Relaxed structures: Ga2Al4N3As3

A uniaxial stress strained Ga2Al4N3As3 along [100]. Positive strain is tensile. Indices refer to the conventional cell of the ordered crystal (Cm). The atoms and the rest of the lattice relaxed, so that the only stress is the imposed one.

Ga2Al4N3As3 (Cm), relaxed in PBEsol (our DFT code):
{"group": "Cm", "cell": {"a": 13.327, "b": 3.537, "c": 8.458, "beta": 105.41}, "sites": [["Al", "2a", 0.0661, 0, 0.6468], ["Al", "2a", 0.1964, 0.5, 0.9279], ["Al", "2a", 0.3816, 0, 0.2782], ["Al", "2a", 0.4649, 0, 0.8615], ["As", "2a", 0.254, 0, 0.4245], ["As", "2a", 0.3179, 0, 0.9867], ["As", "2a", 0.4966, 0.5, 0.3532], ["Ga", "2a", 0.1024, 0, 0.1684], ["Ga", "2a", 0.2793, 0.5, 0.6202], ["N", "2a", 0.0912, 0.5, 0.0398], ["N", "2a", 0.139, 0.5, 0.7003], ["N", "2a", 0.4505, 0.5, 0.7525]]}

Ga2Al4N3As3 (Cm), relaxed in HSE06 (our DFT code):
{"group": "Cm", "cell": {"a": 13.329, "b": 3.551, "c": 8.438, "beta": 105.4}, "sites": [["Al", "2a", 0.0653, 0, 0.6473], ["Al", "2a", 0.1961, 0.5, 0.9277], ["Al", "2a", 0.3835, 0, 0.2779], ["Al", "2a", 0.4648, 0, 0.8626], ["As", "2a", 0.2559, 0, 0.4237], ["As", "2a", 0.3168, 0, 0.9868], ["As", "2a", 0.4963, 0.5, 0.3536], ["Ga", "2a", 0.1029, 0, 0.1698], ["Ga", "2a", 0.2774, 0.5, 0.6166], ["N", "2a", 0.0913, 0.5, 0.0399], ["N", "2a", 0.1393, 0.5, 0.7004], ["N", "2a", 0.4505, 0.5, 0.7536]]}

Ga2Al4N3As3 (Cm), relaxed in HISS (our DFT code):
{"group": "Cm", "cell": {"a": 13.251, "b": 3.533, "c": 8.4, "beta": 105.46}, "sites": [["Al", "2a", 0.0648, 0, 0.6471], ["Al", "2a", 0.1963, 0.5, 0.9282], ["Al", "2a", 0.3843, 0, 0.2783], ["Al", "2a", 0.4641, 0, 0.8629], ["As", "2a", 0.2563, 0, 0.4231], ["As", "2a", 0.3167, 0, 0.9882], ["As", "2a", 0.4968, 0.5, 0.3536], ["Ga", "2a", 0.1033, 0, 0.1705], ["Ga", "2a", 0.2762, 0.5, 0.6146], ["N", "2a", 0.0914, 0.5, 0.0402], ["N", "2a", 0.1402, 0.5, 0.7007], ["N", "2a", 0.4496, 0.5, 0.7527]]}

Ga2Al4N3As3 (Cm), relaxed in LDA (CP2K):
{"group": "Cm", "cell": {"a": 13.214, "b": 3.511, "c": 8.399, "beta": 105.4}, "sites": [["Al", "2a", 0.0661, 0, 0.6469], ["Al", "2a", 0.1966, 0.5, 0.9277], ["Al", "2a", 0.3823, 0, 0.2788], ["Al", "2a", 0.4643, 0, 0.8621], ["As", "2a", 0.2541, 0, 0.4232], ["As", "2a", 0.3176, 0, 0.988], ["As", "2a", 0.4966, 0.5, 0.3538], ["Ga", "2a", 0.1024, 0, 0.1685], ["Ga", "2a", 0.2792, 0.5, 0.619], ["N", "2a", 0.0911, 0.5, 0.0387], ["N", "2a", 0.1396, 0.5, 0.7008], ["N", "2a", 0.4502, 0.5, 0.7524]]}

Ga2Al4N3As3 (Cm), -0.8% uniaxial strain along [100], relaxed in PBEsol (our DFT code):
{"group": "Cm", "cell": {"a": 13.221, "b": 3.543, "c": 8.485, "beta": 105.36}, "sites": [["Al", "2a", 0.0663, 0, 0.6465], ["Al", "2a", 0.1966, 0.5, 0.9275], ["Al", "2a", 0.3814, 0, 0.2784], ["Al", "2a", 0.4646, 0, 0.8611], ["As", "2a", 0.2537, 0, 0.4254], ["As", "2a", 0.3181, 0, 0.988], ["As", "2a", 0.4966, 0.5, 0.3535], ["Ga", "2a", 0.1021, 0, 0.1676], ["Ga", "2a", 0.2803, 0.5, 0.6198], ["N", "2a", 0.091, 0.5, 0.0396], ["N", "2a", 0.1393, 0.5, 0.7006], ["N", "2a", 0.4498, 0.5, 0.752]]}

Ga2Al4N3As3 (Cm), -0.8% uniaxial strain along [100], relaxed in HSE06 (our DFT code):
{"group": "Cm", "cell": {"a": 13.226, "b": 3.556, "c": 8.463, "beta": 105.37}, "sites": [["Al", "2a", 0.0654, 0, 0.647], ["Al", "2a", 0.1963, 0.5, 0.9273], ["Al", "2a", 0.3833, 0, 0.2781], ["Al", "2a", 0.4644, 0, 0.8623], ["As", "2a", 0.2556, 0, 0.4246], ["As", "2a", 0.317, 0, 0.988], ["As", "2a", 0.4963, 0.5, 0.3538], ["Ga", "2a", 0.1027, 0, 0.1692], ["Ga", "2a", 0.2787, 0.5, 0.6166], ["N", "2a", 0.0911, 0.5, 0.0397], ["N", "2a", 0.1395, 0.5, 0.7006], ["N", "2a", 0.4496, 0.5, 0.7529]]}

Ga2Al4N3As3 (Cm), -0.8% uniaxial strain along [100], relaxed in HISS (our DFT code):
{"group": "Cm", "cell": {"a": 13.148, "b": 3.536, "c": 8.425, "beta": 105.43}, "sites": [["Al", "2a", 0.0649, 0, 0.6466], ["Al", "2a", 0.1964, 0.5, 0.9277], ["Al", "2a", 0.3841, 0, 0.2784], ["Al", "2a", 0.4637, 0, 0.8626], ["As", "2a", 0.2562, 0, 0.424], ["As", "2a", 0.3169, 0, 0.9892], ["As", "2a", 0.4968, 0.5, 0.3538], ["Ga", "2a", 0.1032, 0, 0.1701], ["Ga", "2a", 0.2778, 0.5, 0.6149], ["N", "2a", 0.0911, 0.5, 0.04], ["N", "2a", 0.1402, 0.5, 0.7009], ["N", "2a", 0.4485, 0.5, 0.7518]]}

Ga2Al4N3As3 (Cm), -0.8% uniaxial strain along [100], relaxed in LDA (CP2K):
{"group": "Cm", "cell": {"a": 13.107, "b": 3.517, "c": 8.425, "beta": 105.36}, "sites": [["Al", "2a", 0.0663, 0, 0.6466], ["Al", "2a", 0.1968, 0.5, 0.9274], ["Al", "2a", 0.3821, 0, 0.279], ["Al", "2a", 0.464, 0, 0.8618], ["As", "2a", 0.2538, 0, 0.4242], ["As", "2a", 0.3178, 0, 0.9893], ["As", "2a", 0.4966, 0.5, 0.3541], ["Ga", "2a", 0.102, 0, 0.1676], ["Ga", "2a", 0.2802, 0.5, 0.6186], ["N", "2a", 0.091, 0.5, 0.0386], ["N", "2a", 0.1398, 0.5, 0.7011], ["N", "2a", 0.4495, 0.5, 0.7519]]}

Ga2Al4N3As3 (Cm), +0.8% uniaxial strain along [100], relaxed in PBEsol (our DFT code):
{"group": "Cm", "cell": {"a": 13.434, "b": 3.532, "c": 8.431, "beta": 105.45}, "sites": [["Al", "2a", 0.0658, 0, 0.6472], ["Al", "2a", 0.1962, 0.5, 0.9284], ["Al", "2a", 0.3819, 0, 0.278], ["Al", "2a", 0.4653, 0, 0.8618], ["As", "2a", 0.2544, 0, 0.4236], ["As", "2a", 0.3176, 0, 0.9852], ["As", "2a", 0.4966, 0.5, 0.3528], ["Ga", "2a", 0.1028, 0, 0.1692], ["Ga", "2a", 0.2777, 0.5, 0.6203], ["N", "2a", 0.0914, 0.5, 0.04], ["N", "2a", 0.1388, 0.5, 0.7001], ["N", "2a", 0.4515, 0.5, 0.7534]]}

Ga2Al4N3As3 (Cm), +0.8% uniaxial strain along [100], relaxed in HSE06 (our DFT code):
{"group": "Cm", "cell": {"a": 13.439, "b": 3.548, "c": 8.411, "beta": 105.41}, "sites": [["Al", "2a", 0.0651, 0, 0.648], ["Al", "2a", 0.1961, 0.5, 0.9283], ["Al", "2a", 0.3838, 0, 0.2777], ["Al", "2a", 0.4654, 0, 0.8629], ["As", "2a", 0.256, 0, 0.4226], ["As", "2a", 0.3166, 0, 0.9855], ["As", "2a", 0.4963, 0.5, 0.3534], ["Ga", "2a", 0.103, 0, 0.1703], ["Ga", "2a", 0.2747, 0.5, 0.6158], ["N", "2a", 0.0917, 0.5, 0.0402], ["N", "2a", 0.1392, 0.5, 0.7002], ["N", "2a", 0.4521, 0.5, 0.7551]]}

Ga2Al4N3As3 (Cm), +0.8% uniaxial strain along [100], relaxed in HISS (our DFT code):
{"group": "Cm", "cell": {"a": 13.36, "b": 3.53, "c": 8.375, "beta": 105.45}, "sites": [["Al", "2a", 0.0647, 0, 0.6478], ["Al", "2a", 0.1964, 0.5, 0.9289], ["Al", "2a", 0.3847, 0, 0.2781], ["Al", "2a", 0.4647, 0, 0.8631], ["As", "2a", 0.2565, 0, 0.422], ["As", "2a", 0.3166, 0, 0.9869], ["As", "2a", 0.4968, 0.5, 0.3535], ["Ga", "2a", 0.1033, 0, 0.1709], ["Ga", "2a", 0.2728, 0.5, 0.6131], ["N", "2a", 0.0918, 0.5, 0.0406], ["N", "2a", 0.1402, 0.5, 0.7006], ["N", "2a", 0.4516, 0.5, 0.7545]]}

Ga2Al4N3As3 (Cm), +0.8% uniaxial strain along [100], relaxed in LDA (CP2K):
{"group": "Cm", "cell": {"a": 13.319, "b": 3.506, "c": 8.373, "beta": 105.44}, "sites": [["Al", "2a", 0.0658, 0, 0.6473], ["Al", "2a", 0.1963, 0.5, 0.9281], ["Al", "2a", 0.3825, 0, 0.2786], ["Al", "2a", 0.4647, 0, 0.8624], ["As", "2a", 0.2545, 0, 0.4224], ["As", "2a", 0.3173, 0, 0.9866], ["As", "2a", 0.4965, 0.5, 0.3535], ["Ga", "2a", 0.1027, 0, 0.1693], ["Ga", "2a", 0.2778, 0.5, 0.6192], ["N", "2a", 0.0913, 0.5, 0.0389], ["N", "2a", 0.1393, 0.5, 0.7006], ["N", "2a", 0.4511, 0.5, 0.7532]]}

Ga2Al4N3As3 (Cm), +1.6% uniaxial strain along [100], relaxed in PBEsol (our DFT code):
{"group": "Cm", "cell": {"a": 13.54, "b": 3.53, "c": 8.402, "beta": 105.47}, "sites": [["Al", "2a", 0.0655, 0, 0.648], ["Al", "2a", 0.1961, 0.5, 0.9291], ["Al", "2a", 0.3824, 0, 0.2773], ["Al", "2a", 0.4661, 0, 0.862], ["As", "2a", 0.2549, 0, 0.4224], ["As", "2a", 0.3174, 0, 0.9834], ["As", "2a", 0.4967, 0.5, 0.3528], ["Ga", "2a", 0.1031, 0, 0.1699], ["Ga", "2a", 0.2734, 0.5, 0.6189], ["N", "2a", 0.0919, 0.5, 0.0407], ["N", "2a", 0.1386, 0.5, 0.6998], ["N", "2a", 0.454, 0.5, 0.7557]]}

Ga2Al4N3As3 (Cm), +1.6% uniaxial strain along [100], relaxed in HSE06 (our DFT code) (doubtful: this method may have relaxed the cell to another structure than the given one):
{"group": "Cm", "cell": {"a": 13.546, "b": 3.576, "c": 8.43, "beta": 104.69}, "sites": [["Al", "2a", 0.0632, 0, 0.6573], ["Al", "2a", 0.1981, 0.5, 0.9299], ["Al", "2a", 0.3885, 0, 0.2696], ["Al", "2a", 0.4728, 0, 0.8711], ["As", "2a", 0.2583, 0, 0.414], ["As", "2a", 0.3172, 0, 0.9809], ["As", "2a", 0.498, 0.5, 0.358], ["Ga", "2a", 0.1043, 0, 0.1681], ["Ga", "2a", 0.2339, 0.5, 0.576], ["N", "2a", 0.0972, 0.5, 0.0493], ["N", "2a", 0.1351, 0.5, 0.7004], ["N", "2a", 0.4734, 0.5, 0.7852]]}

Ga2Al4N3As3 (Cm), +1.6% uniaxial strain along [100], relaxed in HISS (our DFT code) (doubtful: this method may have relaxed the cell to another structure than the given one):
{"group": "Cm", "cell": {"a": 13.466, "b": 3.558, "c": 8.396, "beta": 104.59}, "sites": [["Al", "2a", 0.0629, 0, 0.6572], ["Al", "2a", 0.1983, 0.5, 0.9297], ["Al", "2a", 0.3885, 0, 0.2696], ["Al", "2a", 0.473, 0, 0.8719], ["As", "2a", 0.2581, 0, 0.4139], ["As", "2a", 0.3172, 0, 0.9817], ["As", "2a", 0.498, 0.5, 0.3578], ["Ga", "2a", 0.1045, 0, 0.1683], ["Ga", "2a", 0.2317, 0.5, 0.5726], ["N", "2a", 0.0978, 0.5, 0.0504], ["N", "2a", 0.1356, 0.5, 0.7002], ["N", "2a", 0.4745, 0.5, 0.7867]]}

Ga2Al4N3As3 (Cm), +1.6% uniaxial strain along [100], relaxed in LDA (CP2K):
{"group": "Cm", "cell": {"a": 13.424, "b": 3.502, "c": 8.347, "beta": 105.48}, "sites": [["Al", "2a", 0.0655, 0, 0.6478], ["Al", "2a", 0.1961, 0.5, 0.9286], ["Al", "2a", 0.3829, 0, 0.2781], ["Al", "2a", 0.4653, 0, 0.8627], ["As", "2a", 0.255, 0, 0.4214], ["As", "2a", 0.3171, 0, 0.985], ["As", "2a", 0.4966, 0.5, 0.3532], ["Ga", "2a", 0.1031, 0, 0.1702], ["Ga", "2a", 0.2752, 0.5, 0.6188], ["N", "2a", 0.0916, 0.5, 0.0393], ["N", "2a", 0.139, 0.5, 0.7003], ["N", "2a", 0.4527, 0.5, 0.7546]]}

Ga2Al4N3As3 (Cm), +1.6% uniaxial strain along [100], other dimensions held, relaxed in PBEsol (our DFT code):
{"group": "Cm", "cell": {"a": 13.54, "b": 3.537, "c": 8.468, "beta": 105.65}, "sites": [["Al", "2a", 0.0651, 0, 0.6487], ["Al", "2a", 0.1962, 0.5, 0.9291], ["Al", "2a", 0.383, 0, 0.2776], ["Al", "2a", 0.4658, 0, 0.8621], ["As", "2a", 0.2553, 0, 0.4217], ["As", "2a", 0.3178, 0, 0.9851], ["As", "2a", 0.4976, 0.5, 0.3534], ["Ga", "2a", 0.103, 0, 0.1691], ["Ga", "2a", 0.2707, 0.5, 0.616], ["N", "2a", 0.0919, 0.5, 0.0402], ["N", "2a", 0.1389, 0.5, 0.7004], ["N", "2a", 0.4547, 0.5, 0.7565]]}

Ga2Al4N3As3 (Cm), +1.6% uniaxial strain along [100], other dimensions held, relaxed in HSE06 (our DFT code) (doubtful: this method may have relaxed the cell to another structure than the given one):
{"group": "Cm", "cell": {"a": 13.546, "b": 3.552, "c": 8.447, "beta": 105.66}, "sites": [["Al", "2a", 0.0625, 0, 0.6556], ["Al", "2a", 0.1978, 0.5, 0.9306], ["Al", "2a", 0.3878, 0, 0.2715], ["Al", "2a", 0.4711, 0, 0.8683], ["As", "2a", 0.2594, 0, 0.4168], ["As", "2a", 0.3177, 0, 0.9815], ["As", "2a", 0.4992, 0.5, 0.3568], ["Ga", "2a", 0.1047, 0, 0.169], ["Ga", "2a", 0.2376, 0.5, 0.5826], ["N", "2a", 0.0969, 0.5, 0.048], ["N", "2a", 0.1353, 0.5, 0.7004], ["N", "2a", 0.47, 0.5, 0.7788]]}

Ga2Al4N3As3 (Cm), +1.6% uniaxial strain along [100], other dimensions held, relaxed in HISS (our DFT code) (doubtful: this method may have relaxed the cell to another structure than the given one):
{"group": "Cm", "cell": {"a": 13.466, "b": 3.533, "c": 8.409, "beta": 105.69}, "sites": [["Al", "2a", 0.0619, 0, 0.6556], ["Al", "2a", 0.1979, 0.5, 0.9305], ["Al", "2a", 0.3879, 0, 0.2713], ["Al", "2a", 0.4715, 0, 0.8692], ["As", "2a", 0.2597, 0, 0.4172], ["As", "2a", 0.3177, 0, 0.982], ["As", "2a", 0.4992, 0.5, 0.3564], ["Ga", "2a", 0.1052, 0, 0.1694], ["Ga", "2a", 0.2343, 0.5, 0.5783], ["N", "2a", 0.0977, 0.5, 0.0494], ["N", "2a", 0.1354, 0.5, 0.7], ["N", "2a", 0.4714, 0.5, 0.7808]]}

Ga2Al4N3As3 (Cm), +1.6% uniaxial strain along [100], other dimensions held, relaxed in LDA (CP2K):
{"group": "Cm", "cell": {"a": 13.424, "b": 3.511, "c": 8.409, "beta": 105.64}, "sites": [["Al", "2a", 0.0652, 0, 0.6481], ["Al", "2a", 0.1961, 0.5, 0.9284], ["Al", "2a", 0.3833, 0, 0.2783], ["Al", "2a", 0.4649, 0, 0.8628], ["As", "2a", 0.2553, 0, 0.4211], ["As", "2a", 0.3172, 0, 0.9865], ["As", "2a", 0.4972, 0.5, 0.3535], ["Ga", "2a", 0.103, 0, 0.1696], ["Ga", "2a", 0.2743, 0.5, 0.6172], ["N", "2a", 0.0916, 0.5, 0.0389], ["N", "2a", 0.1391, 0.5, 0.7008], ["N", "2a", 0.4527, 0.5, 0.7548]]}
